Relaxed structures: HfCo2Sn

In HfCo2Sn, every Hf atom was replaced by Sc, Ti or Nb. Each began in the structure of HfCo2Sn, and the atoms and the lattice relaxed within its symmetry.

HfCo2Sn (Fm-3m), spin-polarized, relaxed in r2SCAN (our DFT code):
{"group": "Fm-3m", "cell": {"a": 6.221}, "sites": [["Co", "8c", 0.25, 0.25, 0.25], ["Hf", "4a", 0, 0, 0], ["Sn", "4b", 0, 0, 0.5]]}

HfCo2Sn (Fm-3m), spin-polarized, relaxed in HSE06 (our DFT code):
{"group": "Fm-3m", "cell": {"a": 6.254}, "sites": [["Co", "8c", 0.25, 0.25, 0.25], ["Hf", "4a", 0, 0, 0], ["Sn", "4b", 0, 0, 0.5]]}

HfCo2Sn (Fm-3m), spin-polarized, relaxed in HISS (our DFT code):
{"group": "Fm-3m", "cell": {"a": 6.265}, "sites": [["Co", "8c", 0.25, 0.25, 0.25], ["Hf", "4a", 0, 0, 0], ["Sn", "4b", 0, 0, 0.5]]}

HfCo2Sn (Fm-3m), spin-polarized, relaxed in vdW-DF-cx (SIESTA):
{"group": "Fm-3m", "cell": {"a": 6.21}, "sites": [["Co", "8c", 0.25, 0.25, 0.25], ["Hf", "4a", 0, 0, 0], ["Sn", "4b", 0, 0, 0.5]]}

ScCo2Sn (Fm-3m), spin-polarized, relaxed in r2SCAN (our DFT code):
{"group": "Fm-3m", "cell": {"a": 6.179}, "sites": [["Co", "8c", 0.25, 0.25, 0.25], ["Sc", "4a", 0, 0, 0], ["Sn", "4b", 0, 0, 0.5]]}

ScCo2Sn (Fm-3m), spin-polarized, relaxed in HISS (our DFT code) (doubtful):
{"group": "Fm-3m", "cell": {"a": 6.4}, "sites": [["Co", "8c", 0.25, 0.25, 0.25], ["Sc", "4a", 0, 0, 0], ["Sn", "4b", 0, 0, 0.5]]}

NbCo2Sn (Fm-3m), spin-polarized, unstable to distortion according to a learned potential, relaxed in HSE06 (our DFT code):
{"group": "Fm-3m", "cell": {"a": 6.173}, "sites": [["Co", "8c", 0.25, 0.25, 0.25], ["Nb", "4a", 0, 0, 0], ["Sn", "4b", 0, 0, 0.5]]}

NbCo2Sn (Fm-3m), spin-polarized, unstable to distortion according to a learned potential, relaxed in HISS (our DFT code):
{"group": "Fm-3m", "cell": {"a": 6.166}, "sites": [["Co", "8c", 0.25, 0.25, 0.25], ["Nb", "4a", 0, 0, 0], ["Sn", "4b", 0, 0, 0.5]]}

NbCo2Sn (Fm-3m), spin-polarized, unstable to distortion according to a learned potential, relaxed in vdW-DF-cx (SIESTA):
{"group": "Fm-3m", "cell": {"a": 6.128}, "sites": [["Co", "8c", 0.25, 0.25, 0.25], ["Nb", "4a", 0, 0, 0], ["Sn", "4b", 0, 0, 0.5]]}

TiCo2Sn (Fm-3m), held on the lattice of HfCo2Sn, spin-polarized, relaxed in r2SCAN (our DFT code):
{"group": "Fm-3m", "cell": {"a": 6.221}, "sites": [["Co", "8c", 0.25, 0.25, 0.25], ["Sn", "4b", 0, 0, 0.5], ["Ti", "4a", 0, 0, 0]]}

TiCo2Sn (Fm-3m), held on the lattice of HfCo2Sn, spin-polarized, relaxed in PBEsol (VASP):
{"group": "Fm-3m", "cell": {"a": 6.165}, "sites": [["Co", "8c", 0.25, 0.25, 0.25], ["Sn", "4b", 0, 0, 0.5], ["Ti", "4a", 0, 0, 0]]}
